Relaxed structures: Sc4Pd2CuGa

In Sc4Pd2CuGa, one Ga atom in 4 was replaced by Al or Ge. All runs used one cell of 32 atoms, in which the atoms and the lattice relaxed.

Sc4Pd2CuGa (R-3m), relaxed in r2SCAN:
{"group": "R-3m", "cell": {"a": 4.66, "c": 22.87}, "sites": [["Cu", "3a", 0, 0, 0], ["Ga", "3b", 0, 0, 0.5], ["Pd", "6c", 0, 0, 0.2472], ["Sc", "6c", 0, 0, 0.122], ["Sc", "6c", 0, 0, 0.3726]]}

Sc4Pd2CuGa (R-3m), relaxed in PBEsol:
{"group": "R-3m", "cell": {"a": 4.621, "c": 22.672}, "sites": [["Cu", "3a", 0, 0, 0], ["Ga", "3b", 0, 0, 0.5], ["Pd", "6c", 0, 0, 0.2468], ["Sc", "6c", 0, 0, 0.1219], ["Sc", "6c", 0, 0, 0.3725]]}

Sc4Pd2CuGa (R-3m), relaxed in r2SCAN+D3(BJ):
{"group": "R-3m", "cell": {"a": 4.628, "c": 22.71}, "sites": [["Cu", "3a", 0, 0, 0], ["Ga", "3b", 0, 0, 0.5], ["Pd", "6c", 0, 0, 0.2471], ["Sc", "6c", 0, 0, 0.122], ["Sc", "6c", 0, 0, 0.3726]]}

Sc4Pd2CuGa (R-3m), relaxed in HISS:
{"group": "R-3m", "cell": {"a": 4.67, "c": 23.004}, "sites": [["Cu", "3a", 0, 0, 0], ["Ga", "3b", 0, 0, 0.5], ["Pd", "6c", 0, 0, 0.2471], ["Sc", "6c", 0, 0, 0.1225], ["Sc", "6c", 0, 0, 0.3732]]}

Sc4Pd2CuGa (R-3m), relaxed in HSE06:
{"group": "R-3m", "cell": {"a": 4.673, "c": 22.997}, "sites": [["Cu", "3a", 0, 0, 0], ["Ga", "3b", 0, 0, 0.5], ["Pd", "6c", 0, 0, 0.2469], ["Sc", "6c", 0, 0, 0.1223], ["Sc", "6c", 0, 0, 0.373]]}

Al substituting for Ga in Sc4Pd2CuGa (R-3m), 1 in 4, relaxed in r2SCAN:
{"group": "R-3m", "cell": {"a": 9.33, "c": 22.874}, "sites": [["Al", "3b", 0, 0, 0.5], ["Cu", "3a", 0, 0, 0], ["Cu", "9e", 0, 0.5, 0], ["Ga", "9d", 0, 0.5, 0.5], ["Pd", "6c", 0, 0, 0.2471], ["Pd", "18h", 0.0072, 0.5036, 0.2456], ["Sc", "6c", 0, 0, 0.1215], ["Sc", "6c", 0, 0, 0.3715], ["Sc", "18h", 0.0018, 0.5009, 0.6275], ["Sc", "18h", 0.0027, 0.5013, 0.8785]]}

Al substituting for Ga in Sc4Pd2CuGa (R-3m), 1 in 4, relaxed in PBEsol:
{"group": "R-3m", "cell": {"a": 9.253, "c": 22.683}, "sites": [["Al", "3a", 0, 0, 0], ["Cu", "3b", 0, 0, 0.5], ["Cu", "9d", 0, 0.5, 0.5], ["Ga", "9e", 0, 0.5, 0], ["Pd", "6c", 0, 0, 0.2533], ["Pd", "18h", 0.0063, 0.5032, 0.7454], ["Sc", "6c", 0, 0, 0.1286], ["Sc", "6c", 0, 0, 0.3786], ["Sc", "18h", 0.0017, 0.5008, 0.1276], ["Sc", "18h", 0.0027, 0.5013, 0.3786]]}

Al substituting for Ga in Sc4Pd2CuGa (R-3m), 1 in 4, relaxed in r2SCAN+D3(BJ):
{"group": "R-3m", "cell": {"a": 9.267, "c": 22.715}, "sites": [["Al", "3a", 0, 0, 0], ["Cu", "3b", 0, 0, 0.5], ["Cu", "9d", 0, 0.5, 0.5], ["Ga", "9e", 0, 0.5, 0], ["Pd", "6c", 0, 0, 0.253], ["Pd", "18h", 0.0068, 0.5034, 0.7456], ["Sc", "6c", 0, 0, 0.1286], ["Sc", "6c", 0, 0, 0.3786], ["Sc", "18h", 0.0019, 0.501, 0.1276], ["Sc", "18h", 0.0027, 0.5014, 0.3785]]}

Al substituting for Ga in Sc4Pd2CuGa (R-3m), 1 in 4, relaxed in HISS:
{"group": "R-3m", "cell": {"a": 9.349, "c": 23.007}, "sites": [["Al", "3a", 0, 0, 0], ["Cu", "3b", 0, 0, 0.5], ["Cu", "9d", 0, 0.5, 0.5], ["Ga", "9e", 0, 0.5, 0], ["Pd", "6c", 0, 0, 0.2528], ["Pd", "18h", 0.0067, 0.5033, 0.7455], ["Sc", "6c", 0, 0, 0.1277], ["Sc", "6c", 0, 0, 0.3779], ["Sc", "18h", 0.0018, 0.5009, 0.1268], ["Sc", "18h", 0.0021, 0.501, 0.3779]]}

Al substituting for Ga in Sc4Pd2CuGa (R-3m), 1 in 4, relaxed in HSE06:
{"group": "R-3m", "cell": {"a": 9.354, "c": 23.003}, "sites": [["Al", "3a", 0, 0, 0], ["Cu", "3b", 0, 0, 0.5], ["Cu", "9d", 0, 0.5, 0.5], ["Ga", "9e", 0, 0.5, 0], ["Pd", "6c", 0, 0, 0.2531], ["Pd", "18h", 0.0063, 0.5031, 0.7455], ["Sc", "6c", 0, 0, 0.1278], ["Sc", "6c", 0, 0, 0.3781], ["Sc", "18h", 0.0016, 0.5008, 0.127], ["Sc", "18h", 0.002, 0.501, 0.3781]]}

Ge substituting for Ga in Sc4Pd2CuGa (R-3m), 1 in 4, relaxed in r2SCAN:
{"group": "R-3m", "cell": {"a": 9.315, "c": 22.888}, "sites": [["Cu", "3a", 0, 0, 0], ["Cu", "9e", 0, 0.5, 0], ["Ga", "9d", 0, 0.5, 0.5], ["Ge", "3b", 0, 0, 0.5], ["Pd", "6c", 0, 0, 0.2474], ["Pd", "18h", 0.0057, 0.5029, 0.7515], ["Sc", "6c", 0, 0, 0.1224], ["Sc", "6c", 0, 0, 0.3731], ["Sc", "18h", 0.0011, 0.5005, 0.1223], ["Sc", "18h", 0.0014, 0.5007, 0.3727]]}

Ge substituting for Ga in Sc4Pd2CuGa (R-3m), 1 in 4, relaxed in PBEsol:
{"group": "R-3m", "cell": {"a": 9.24, "c": 22.681}, "sites": [["Cu", "3a", 0, 0, 0], ["Cu", "9e", 0, 0.5, 0], ["Ga", "9d", 0, 0.5, 0.5], ["Ge", "3b", 0, 0, 0.5], ["Pd", "6c", 0, 0, 0.247], ["Pd", "18h", 0.0046, 0.5023, 0.7523], ["Sc", "6c", 0, 0, 0.1222], ["Sc", "6c", 0, 0, 0.3729], ["Sc", "18h", 0.0009, 0.5004, 0.1221], ["Sc", "18h", 0.0012, 0.5006, 0.3726]]}

Ge substituting for Ga in Sc4Pd2CuGa (R-3m), 1 in 4, relaxed in r2SCAN+D3(BJ):
{"group": "R-3m", "cell": {"a": 9.254, "c": 22.721}, "sites": [["Cu", "3a", 0, 0, 0], ["Cu", "9e", 0, 0.5, 0], ["Ga", "9d", 0, 0.5, 0.5], ["Ge", "3b", 0, 0, 0.5], ["Pd", "6c", 0, 0, 0.2472], ["Pd", "18h", 0.0053, 0.5027, 0.7518], ["Sc", "6c", 0, 0, 0.1223], ["Sc", "6c", 0, 0, 0.373], ["Sc", "18h", 0.001, 0.5005, 0.1222], ["Sc", "18h", 0.0014, 0.5007, 0.3727]]}

Ge substituting for Ga in Sc4Pd2CuGa (R-3m), 1 in 4, relaxed in HISS:
{"group": "R-3m", "cell": {"a": 9.337, "c": 22.999}, "sites": [["Cu", "3a", 0, 0, 0], ["Cu", "9e", 0, 0.5, 0], ["Ga", "9d", 0, 0.5, 0.5], ["Ge", "3b", 0, 0, 0.5], ["Pd", "6c", 0, 0, 0.2472], ["Pd", "18h", 0.0056, 0.5028, 0.7516], ["Sc", "6c", 0, 0, 0.1229], ["Sc", "6c", 0, 0, 0.3739], ["Sc", "18h", 0.0011, 0.5006, 0.1228], ["Sc", "18h", 0.0014, 0.5007, 0.3733]]}

Ge substituting for Ga in Sc4Pd2CuGa (R-3m), 1 in 4, relaxed in HSE06:
{"group": "R-3m", "cell": {"a": 9.341, "c": 23.007}, "sites": [["Cu", "3a", 0, 0, 0], ["Cu", "9e", 0, 0.5, 0], ["Ga", "9d", 0, 0.5, 0.5], ["Ge", "3b", 0, 0, 0.5], ["Pd", "6c", 0, 0, 0.2471], ["Pd", "18h", 0.0053, 0.5027, 0.7519], ["Sc", "6c", 0, 0, 0.1226], ["Sc", "6c", 0, 0, 0.3736], ["Sc", "18h", 0.0011, 0.5005, 0.1226], ["Sc", "18h", 0.0014, 0.5007, 0.3731]]}
